NaCuVO4 (P4322)

The starting structure is that of LiZnNbO4 (P4322), with Nb replaced by V, Zn replaced by Cu, and Li replaced by Na.

VASP relaxed the atoms and the lattice in PBE+U, with PBE PAW potentials (O, Na_pv, V_pv, Cu), a 520 eV cutoff, Gaussian smearing of 0.05 eV, U = 3.25 eV on V d and 4×4×3 k-points along the computed cell's own vectors. r2SCAN was run once at that geometry, with no U, from the same starting spins. The spins are collinear and spin–orbit coupling is left out, so no moment has an orbital part. An atom's moment is the part within a sphere round it, so the atoms' moments needn't add up to the cell's. In a test, a search of spin orders like the one below ended with antiparallel spins for three in four known antiferromagnets, and with parallel ones for seven in eight ferromagnets.

Computing times, on virtual CPUs of a shared Intel Xeon server
Method | k-points | Work | Runs | Total CPU time
PBE+U (VASP) | 4×4×3 | 1 cell of 28 atoms, relaxed | 5 | 3.8 h
r2SCAN (VASP) | 4×4×3 | 1 cell of 28 atoms, fixed geometry | 1 | 57 min
A total includes any relaxation, mostly from another method's geometry, and further runs for band edges, spin states, other properties or references, whose cells and meshes can differ.

In a metal, r2SCAN tends to overstate moments. The PBE+U formation energy is against the pure elements, each relaxed by the same method but with no U on V. It includes the fitted corrections of Wang et al. (2021) that the Materials Project uses: −0.687 eV for each O and −1.700 eV for each V. In a test on known compounds, such values lay typically 0.05 eV per atom from measured enthalpies, and over 0.18 in one case of ten. It doesn't show whether the crystal is stable against other compounds.

The crystal is tetragonal, P4322 (No. 95), with a = 6.288 Å, c = 7.951 Å. These and the sites are of the conventional cell, and the computed one has 28 atoms.

Element | Site | Position | Spin moment in PBE+U (μB) | Spin moment in r2SCAN (μB)
O | 8d | 0.2811, 0.4710, 0.0151 | 0.13 | 0.12
O | 8d | 0.0320, 0.2946, 0.2876 | 0.08 | 0.07
Na | 4a | 0, 0.2335, 0 | 0.00 | 0.00
V | 4b | 1/2, 0.2210, 0 | −0.06 | −0.05
Cu | 4c | 0.2690, 0.2690, 0.6250 | 0.56 | 0.65

Net spin moment of the 28-atom cell: PBE+U gives 4.00 μB, r2SCAN gives 3.99 μB
Formation energy: PBE+U gives −1.795 eV/atom
Volume: PBE+U gives 11.23 Å³ per atom

In PBE+U the state given has parallel spins, and no gap or one of under 0.1 eV. Its spins started with sizes of 3 μB on V and 1 μB on Cu. The crystal was first relaxed from a start with parallel spins, and two other patterns of signs were then tried at that geometry. The first state is the one given. The nearest other had antiparallel spins that don't cancel, with a net moment of 1.98 μB for this cell, and lay 5 meV per atom of Cu above it. So small a difference leaves the true order open. The relaxation kept the symmetry of the atoms and their starting spins. Any distortions of under 0.02 Å were then averaged out.